Relaxed structures: YRhBC

One point defect at a time was put into YRhBC: C-on-B antisite; Rh vacancy; Rh interstitial. The perfect cell has 32 atoms. Its lattice was held, and the atoms relaxed.

YRhBC (P4/nmm), relaxed in PBEsol (GPAW):
{"group": "P4/nmm", "origin": 2, "cell": {"a": 3.668, "c": 7.707}, "sites": [["B", "2c", 0.25, 0.25, 0.8404], ["C", "2c", 0.25, 0.25, 0.646], ["Rh", "2a", 0.25, 0.75, 0], ["Y", "2c", 0.25, 0.25, 0.3375]]}

A neutral C-on-B antisite in YRhBC (P4/nmm), 32-atom cell, relaxed in r2SCAN (our DFT code):
{"group": "I4mm", "cell": {"a": 7.388, "c": 15.514}, "sites": [["B", "2a", 0, 0, 0.9214], ["B", "4b", 0, 0.5, 0.4204], ["B", "8c", 0.2497, 0.2497, 0.0792], ["C", "2a", 0, 0, 0.3321], ["C", "2a", 0, 0, 0.4205], ["C", "2a", 0, 0, 0.8244], ["C", "4b", 0, 0.5, 0.3241], ["C", "8c", 0.2498, 0.2498, 0.1757], ["Rh", "8d", 0, 0.2481, 0.4975], ["Rh", "8d", 0, 0.2509, 0.0008], ["Y", "2a", 0, 0, 0.1705], ["Y", "2a", 0, 0, 0.6684], ["Y", "4b", 0, 0.5, 0.1688], ["Y", "8c", 0.2458, 0.2458, 0.8308]]}

A neutral C-on-B antisite in YRhBC (P4/nmm), 32-atom cell, relaxed in PBEsol (GPAW):
{"group": "I4mm", "cell": {"a": 7.335, "c": 15.413}, "sites": [["B", "2a", 0, 0, 0.921], ["B", "4b", 0, 0.5, 0.4203], ["B", "8c", 0.25, 0.25, 0.0792], ["C", "2a", 0, 0, 0.3311], ["C", "2a", 0, 0, 0.4209], ["C", "2a", 0, 0, 0.8232], ["C", "4b", 0, 0.5, 0.3229], ["C", "8c", 0.2499, 0.2499, 0.1768], ["Rh", "8d", 0, 0.2482, 0.4974], ["Rh", "8d", 0, 0.2508, 0.0007], ["Y", "2a", 0, 0, 0.171], ["Y", "2a", 0, 0, 0.6682], ["Y", "4b", 0, 0.5, 0.1685], ["Y", "8c", 0.246, 0.246, 0.8311]]}

A neutral Rh vacancy in YRhBC (P4/nmm), 32-atom cell, relaxed in r2SCAN (our DFT code):
{"group": "I-4m2", "cell": {"a": 7.388, "c": 15.514}, "sites": [["B", "8i", 0, 0.2545, 0.5752], ["B", "8i", 0, 0.2669, 0.0846], ["C", "8i", 0, 0.2465, 0.1786], ["C", "8i", 0, 0.2515, 0.6721], ["Rh", "2b", 0, 0, 0.5], ["Rh", "4f", 0, 0.5, 0.5006], ["Rh", "8g", 0.2278, 0.2278, 0], ["Y", "8i", 0, 0.2479, 0.3329], ["Y", "8i", 0, 0.2492, 0.8293]]}

A neutral Rh vacancy in YRhBC (P4/nmm), 32-atom cell, relaxed in PBEsol (GPAW):
{"group": "I-4m2", "cell": {"a": 7.335, "c": 15.413}, "sites": [["B", "8i", 0, 0.2549, 0.5751], ["B", "8i", 0, 0.2663, 0.0851], ["C", "8i", 0, 0.2463, 0.1801], ["C", "8i", 0, 0.2519, 0.6731], ["Rh", "2b", 0, 0, 0.5], ["Rh", "4f", 0, 0.5, 0.5002], ["Rh", "8g", 0.227, 0.227, 0], ["Y", "8i", 0, 0.2481, 0.3335], ["Y", "8i", 0, 0.2494, 0.8292]]}

A neutral Rh interstitial in YRhBC (P4/nmm), 32-atom cell, relaxed in r2SCAN (our DFT code):
{"group": "I-4m2", "cell": {"a": 7.388, "c": 15.514}, "sites": [["B", "8i", 0, 0.2528, 0.4197], ["B", "8i", 0, 0.2621, 0.9235], ["C", "8i", 0, 0.2529, 0.3216], ["C", "8i", 0, 0.2572, 0.826], ["Rh", "2a", 0, 0, 0], ["Rh", "2b", 0, 0, 0.5], ["Rh", "2c", 0, 0.5, 0.25], ["Rh", "4f", 0, 0.5, 0.0032], ["Rh", "8g", 0.2477, 0.2477, 0.5], ["Y", "8i", 0, 0.2166, 0.1533], ["Y", "8i", 0, 0.2514, 0.6712]]}

A neutral Rh interstitial in YRhBC (P4/nmm), 32-atom cell, relaxed in PBEsol (GPAW):
{"group": "I-4m2", "cell": {"a": 7.335, "c": 15.413}, "sites": [["B", "8i", 0, 0.2519, 0.4189], ["B", "8i", 0, 0.2619, 0.9234], ["C", "8i", 0, 0.252, 0.3198], ["C", "8i", 0, 0.2579, 0.825], ["Rh", "2a", 0, 0, 0], ["Rh", "2b", 0, 0, 0.5], ["Rh", "2c", 0, 0.5, 0.25], ["Rh", "4f", 0, 0.5, 0.0039], ["Rh", "8g", 0.2476, 0.2476, 0.5], ["Y", "8i", 0, 0.2153, 0.1535], ["Y", "8i", 0, 0.2514, 0.6707]]}
